Relaxed structures: Ni3In

In Ni3In, one Ni atom in 18 was replaced by V, Mo or W. All runs used one cell of 24 atoms, in which the atoms and the lattice relaxed.

V substituting for Ni in Ni3In (P63/mmc), 1 in 18, spin-polarized, relaxed in PBEsol:
24
Lattice="-5.3122 0 -4.1782 2.6577 4.5548 -4.1801 2.6577 -4.5548 -4.1801" pbc="T T T"
Ni 0.034 -1.39 -9.396
Ni -1.226 0.702 -9.378
Ni 1.289 0.784 -9.392
In -0.013 -3.09 -7.363
Ni -2.655 -3.109 -7.313
Ni -1.263 -0.769 -7.265
Ni 1.244 -0.773 -7.281
Ni 4.089 -0.712 -7.337
Ni 0.009 1.382 -7.292
In -2.655 1.52 -7.313
In 2.674 1.464 -7.266
Ni -1.428 3.843 -7.292
In 2.758 -1.534 -5.253
Ni 1.371 -3.77 -5.237
In -2.755 -1.534 -5.195
V 0.001 -1.215 -5.224
Ni -4.084 0.702 -5.249
Ni -1.287 0.721 -5.237
Ni 1.289 0.721 -5.212
In 0.001 3.052 -5.224
Ni 2.626 3.165 -5.232
Ni -1.242 -0.773 -3.167
Ni 1.265 -0.769 -3.184
Ni -0.006 1.382 -3.157

Mo substituting for Ni in Ni3In (P63/mmc), 1 in 18, spin-polarized, relaxed in PBEsol:
24
Lattice="-5.3246 0 -4.1997 2.6654 4.5611 -4.2037 2.6654 -4.5611 -4.2037" pbc="T T T"
Ni 0.053 -1.385 -9.466
Ni 1.331 0.824 -9.451
Ni -1.181 0.7 -9.412
In -0.013 -3.122 -7.481
Ni -2.66 -3.098 -7.353
Ni 4.109 -0.708 -7.382
In -2.66 1.516 -7.353
Ni -1.262 -0.77 -7.319
Ni 1.241 -0.771 -7.337
Ni 0.022 1.405 -7.338
Ni -1.439 3.853 -7.327
In 2.683 1.439 -7.229
Ni 1.34 -3.737 -5.258
In 2.793 -1.514 -5.288
Mo 0.003 -1.37 -5.253
Ni -4.138 0.7 -5.293
Ni -1.266 0.723 -5.291
In 0.003 3.063 -5.253
In -2.788 -1.514 -5.218
Ni 1.271 0.723 -5.215
Ni 2.617 3.176 -5.244
Ni -1.236 -0.771 -3.169
Ni 1.267 -0.77 -3.187
Ni -0.017 1.405 -3.168

Mo substituting for Ni in Ni3In (P63/mmc), 1 in 18, spin-polarized, relaxed in HSE06 (doubtful):
24
Lattice="-5.6233 0 -4.3226 2.8274 4.5235 -4.3425 2.8274 -4.5235 -4.3425" pbc="T T T"
Ni 0.042 -1.378 -9.701
Ni -1.226 0.763 -9.68
Ni 1.357 0.841 -9.729
In -0.058 -3.174 -7.642
Ni -2.798 -3.052 -7.581
Ni 1.34 -0.901 -7.623
Ni 4.437 -0.76 -7.624
Ni 0.115 1.317 -7.573
In -2.798 1.433 -7.581
Ni -1.583 3.764 -7.558
Ni -1.362 -0.803 -7.544
In 2.911 1.349 -7.54
Ni 1.497 -3.683 -5.453
In 2.899 -1.378 -5.464
Ni -4.371 0.763 -5.483
Ni 2.812 3.145 -5.481
In -2.873 -1.378 -5.376
Mo 0.013 -1.308 -5.42
Ni -1.362 0.84 -5.416
Ni 1.389 0.84 -5.423
In 0.013 3.145 -5.42
Ni 1.389 -0.803 -3.295
Ni -0.089 1.317 -3.266
Ni -1.314 -0.901 -3.216

W substituting for Ni in Ni3In (P63/mmc), 1 in 18, spin-polarized, relaxed in PBEsol:
24
Lattice="-5.3405 0 -4.2044 2.6741 4.5486 -4.2092 2.6741 -4.5486 -4.2092" pbc="T T T"
Ni 0.064 -1.378 -9.477
Ni 1.346 0.854 -9.461
Ni -1.174 0.698 -9.419
In -0.015 -3.127 -7.501
Ni -2.667 -3.094 -7.362
Ni 4.127 -0.712 -7.394
In -2.667 1.504 -7.362
Ni -1.263 -0.781 -7.32
Ni 1.243 -0.783 -7.337
Ni 0.023 1.398 -7.344
Ni -1.447 3.836 -7.335
In 2.695 1.422 -7.227
Ni 1.334 -3.694 -5.267
In 2.819 -1.505 -5.295
W 0.003 -1.349 -5.26
Ni -4.16 0.698 -5.304
Ni -1.27 0.723 -5.299
In 0.003 3.068 -5.26
Ni 2.616 3.17 -5.251
In -2.813 -1.505 -5.224
Ni 1.277 0.723 -5.22
Ni -1.236 -0.783 -3.182
Ni 1.269 -0.781 -3.199
Ni -0.017 1.398 -3.175

W substituting for Ni in Ni3In (P63/mmc), 1 in 18, spin-polarized, relaxed in HSE06 (doubtful):
24
Lattice="-5.8661 0 -4.2599 2.9452 4.402 -4.2749 2.9452 -4.402 -4.2749" pbc="T T T"
Ni 0.035 -1.146 -9.609
Ni -1.373 0.871 -9.589
Ni 1.529 0.937 -9.648
In 0.079 -3.127 -7.553
Ni -2.923 -3.103 -7.467
Ni -1.383 -0.937 -7.472
Ni 1.447 -0.945 -7.476
Ni 4.501 -0.837 -7.497
Ni 0.037 1.153 -7.462
In -2.923 1.302 -7.467
Ni -1.536 3.566 -7.453
In 2.887 1.275 -7.396
In 2.963 -1.296 -5.365
Ni -1.413 0.861 -5.396
Ni 1.436 -3.465 -5.301
In -2.943 -1.296 -5.309
W 0.01 -1.095 -5.337
Ni -4.473 0.871 -5.345
Ni 1.433 0.861 -5.279
In 0.01 3.023 -5.337
Ni 2.93 3.256 -5.341
Ni -1.426 -0.945 -3.198
Ni 1.403 -0.937 -3.203
Ni -0.017 1.153 -3.213
